Crystal record: BeZn3SSe3 (Cm)

BeZn3SSe3 was derived from HgZn3SSe3 (Cm; itself made from ZnSe by substitution) by replacing Hg by Be.

Structure relaxed by r2SCAN in the program VASP. Also run on that structure: the hybrid HSE06 (VASP). Relaxed separately: PBEsol (VASP).

Computing times, on virtual CPUs of a shared Intel Xeon server
Method | k-points | One run
r2SCAN (VASP) | 7×7×4 | not given
PBEsol (VASP) | 7×7×4 | not given
GLLB-SC (GPAW) | 7×7×4 | 2.6 min on 2 CPUs
TASK (GPAW) | 7×7×4 | 6.4 min on 6 CPUs
HSE06 (VASP) | 4×4×2 | not given
One run is the wall time to compute the 8-atom cell from scratch, at fixed geometry with those k-points, plus any analysis of its bands, orbitals and charges, which differs between methods.

The formation energy's elemental references include the S8 molecule.

Property | r2SCAN | HSE06 | PBEsol
Band gap (eV) | 2.41 | 2.97 | 1.78
Formation energy (eV/atom) | −0.884 | n/a | −0.718
Volume per atom (Å³) | 20.49 | n/a | 20.16
Harmonic-mean electron mass (m_e) | 0.180 | n/a | 0.150
Harmonic-mean hole mass (m_e) | 0.35 | n/a | 0.31

In r2SCAN the gap is direct; the valence edge is mainly Se p; the conduction edge is mainly Zn s and Se s.

At 0 K, the machine-learned potential PET-OMat-S finds no imaginary vibration in a supercell of 64 atoms.

{"space_group": "Cm (No. 8)", "abc_angstrom": [12.831, 3.869, 6.7], "angles": [90, 99.63, 90], "sites": [["S", "2a", 0.8102, 0, 0.9567], ["Zn", "2a", 0.9947, 0, 0.0061], ["Zn", "2a", 0.498, 0, 0.4925], ["Zn", "2a", 0.2536, 0, 0.7617], ["Se", "2a", 0.5747, 0, 0.1873], ["Se", "2a", 0.061, 0, 0.69], ["Se", "2a", 0.3054, 0, 0.4173], ["Be", "2a", 0.7524, 0, 0.2383]]}

Be has 1 S at 2.14 and 3 Se at 2.25 to 2.32 Å.